Pb2ZnS3 (Immm)

Pb2ZnS3 was derived from Pb2HgTe3 (Immm; itself made from PbTe by substitution) by replacing Te by S, then replacing Hg by Zn.

Method
r2SCAN: meta-GGA DFT (VASP), gave the structure
PBEsol: plane-wave DFT (GPAW), relaxed for itself
PET-OMat-S: machine-learned potential, relaxed for itself

Computing times, on virtual CPUs of a shared Intel Xeon server
Method | k-points | One run
r2SCAN (VASP) | 6×6×6 | not given
r2SCAN (GPAW) | 6×6×6 | 12 min on 8 CPUs
PBEsol (GPAW) | 6×6×6 | 7.5 min on 2 CPUs
LAK (VASP) | 6×6×6 | not given
PET-OMat-S | n/a | under 1 s on 1 CPU
One run is the wall time to compute the 6-atom cell from scratch, at fixed geometry with those k-points, plus any analysis of its bands, orbitals and charges, which differs between methods.

A machine-learned potential finds that this structure, once disturbed, distorts and gains at least 42 meV per atom. Spin-orbit coupling is left out of the properties listed below, though the crystal holds Pb. The formation energy's elemental references include the S8 molecule.

Properties
Property | r2SCAN | PBEsol | PET-OMat-S
Band gap (eV) | 0.37 | 0.00 | n/a
Formation energy (eV/atom) | −0.604 | −0.494 | −0.474
Volume per atom (Å³) | 23.14 | 22.27 | 23.56
Harmonic-mean electron mass (m_e) | 0.253 | n/a | n/a
Harmonic-mean hole mass (m_e) | 0.29 | n/a | n/a
Highest TO phonon at Γ (cm⁻¹) | n/a | n/a | 232

In r2SCAN the gap is indirect; the valence edge is mainly S p and Pb s; the conduction edge is mainly Pb p and Zn s. LAK in the program VASP disagrees on the band gap, giving 0.70 eV.

Stability
At 0 K, local-orbital LDA in the program CP2K finds it unstable, with imaginary vibration at the zone centre (down to 133i cm⁻¹).

Structure
The crystal is orthorhombic (Immm). Its primitive cell in extended XYZ format, in Å:
6
Lattice="-3.8746 0 0 0 5.8552 0 1.9373 -2.9276 -6.121" pbc="T T T"
S 0 0 0
S -1.937 2.928 -1.653
S 0 0 -4.468
Zn 0 2.928 0
Pb -1.937 0 -2.041
Pb 0 2.928 -4.08

Zn has 6 S at 2.55 to 2.93 Å; Pb has 6 S at 2.81 to 3.10 Å.